Crystal record: Pb2CdCl6 (P3m1)

Pb2CdCl6 was built from Pb2CdI6 (P3m1; itself made from PbI2 by substitution) by replacing I by Cl.

The geometry is from rev-vdW-DF2 (VASP, 450 eV cutoff) under symmetry constraints. Single-point runs followed with the hybrid PBE0@PBE (GPAW) and r2SCAN (GPAW).

Computing times, on virtual CPUs of a shared server
Method | k-points | One run
rev-vdW-DF2 (VASP) | 8×8×2 | not given
r2SCAN (GPAW) | 8×8×2 | 3.2 min on 4 CPUs
PBE0@PBE (GPAW) | 4×4×1 | 79 s on 2 CPUs
One run is the wall time to compute the 9-atom cell from scratch, at fixed geometry with those k-points, plus any analysis of its bands, orbitals and charges, which differs between methods.

Spin-orbit coupling is left out of the properties listed below, though the crystal holds Pb.

data_Pb2CdCl6
_symmetry_space_group_name_H-M 'P3m1'
_symmetry_Int_Tables_number 156
_cell_length_a 4.141
_cell_length_b 4.141
_cell_length_c 17.333
_cell_angle_alpha 90
_cell_angle_beta 90
_cell_angle_gamma 120
loop_
_atom_site_label
_atom_site_fract_x
_atom_site_fract_y
_atom_site_fract_z
Cd1 0.3333 0.6667 0.9998
Cl1 0.6667 0.3333 0.4209
Cl2 0.6667 0.3333 0.0747
Cl3 0.3333 0.6667 0.5794
Cl4 0 0 0.9247
Cl5 0 0 0.233
Cl6 0.6667 0.3333 0.7671
Pb1 0 0 0.6734
Pb2 0.3333 0.6667 0.3271

Cd has 6 Cl at 2.72 Å; Pb has 6 Cl at 2.89 Å.

Property | Method and value
Band gap (eV) | rev-vdW-DF2 gives 2.66, PBE0@PBE gives 4.52, r2SCAN gives 3.24
Formation energy (eV/atom) | rev-vdW-DF2 gives −1.225
Volume per atom (Å³) | rev-vdW-DF2 gives 28.59
Bulk modulus (GPa) | rev-vdW-DF2 gives 19
Shear modulus (GPa) | rev-vdW-DF2 gives 8
Highest TO phonon at Γ (cm⁻¹) | rev-vdW-DF2 gives 214

In rev-vdW-DF2 the gap is direct; the valence edge is mainly Cl p. Local-orbital LDA in the program CP2K disagrees on the volume per atom, giving 26.22 Å³.

At 0 K, rev-vdW-DF2 finds no imaginary vibration at the zone centre.